Relaxed structures: SrCaVO4

In SrCaVO4, every Sr atom was replaced by Ba or Pb. Each began in the structure of SrCaVO4, and the atoms and the lattice relaxed within its symmetry.

BaCaVO4 (I4mm), spin-polarized, unstable to distortion according to a learned potential, relaxed in PBEsol (VASP):
{"group": "I4mm", "cell": {"a": 3.811, "c": 12.699}, "sites": [["Ba", "2a", 0, 0, 0.65], ["Ca", "2a", 0, 0, 0.3624], ["O", "2a", 0, 0, 0.1577], ["O", "2a", 0, 0, 0.8462], ["O", "4b", 0, 0.5, 0.4934], ["V", "2a", 0, 0, 0.9969]]}

PbCaVO4 (I4mm), spin-polarized, unstable to distortion according to a learned potential, relaxed in PBEsol (VASP):
{"group": "I4mm", "cell": {"a": 3.745, "c": 12.516}, "sites": [["Ca", "2a", 0, 0, 0.357], ["O", "2a", 0, 0, 0.1626], ["O", "2a", 0, 0, 0.8408], ["O", "4b", 0, 0.5, 0.4934], ["Pb", "2a", 0, 0, 0.6557], ["V", "2a", 0, 0, 0.9971]]}

BaCaVO4 (I4mm), held on the lattice of SrCaVO4, spin-polarized, relaxed in PBEsol (VASP):
{"group": "I4mm", "cell": {"a": 3.743, "c": 12.293}, "sites": [["Ba", "2a", 0, 0, 0.6496], ["Ca", "2a", 0, 0, 0.358], ["O", "2a", 0, 0, 0.1636], ["O", "2a", 0, 0, 0.8446], ["O", "4b", 0, 0.5, 0.4934], ["V", "2a", 0, 0, 0.9973]]}
